Relaxed structures: AgAlO2

In AgAlO2, one Al atom in 7 was replaced by Mg or Ge. All runs used one cell of 28 atoms, in which the atoms and the lattice relaxed.

Mg substituting for Al in AgAlO2 (R-3m), 1 in 7, spin-polarized, relaxed in PBE (Quantum ESPRESSO):
{"group": "R-3", "cell": {"a": 7.783, "c": 18.332}, "sites": [["Ag", "3a", 0, 0, 0], ["Ag", "18f", 0.0479, 0.2402, 0.6665], ["Al", "18f", 0.0469, 0.2378, 0.1667], ["Mg", "3b", 0, 0, 0.5], ["O", "6c", 0, 0, 0.1154], ["O", "18f", 0.046, 0.2368, 0.7807], ["O", "18f", 0.0513, 0.2555, 0.5534]]}

Ge substituting for Al in AgAlO2 (R-3m), 1 in 7, relaxed in PBE (Quantum ESPRESSO):
{"group": "R-3", "cell": {"a": 7.7, "c": 18.985}, "sites": [["Ag", "3b", 0, 0, 0.5], ["Ag", "18f", 0.0473, 0.8093, 0.1681], ["Al", "18f", 0.0448, 0.8103, 0.6664], ["Ge", "3a", 0, 0, 0], ["O", "6c", 0, 0, 0.3851], ["O", "18f", 0.0462, 0.8087, 0.2834], ["O", "18f", 0.0476, 0.8103, 0.0514]]}
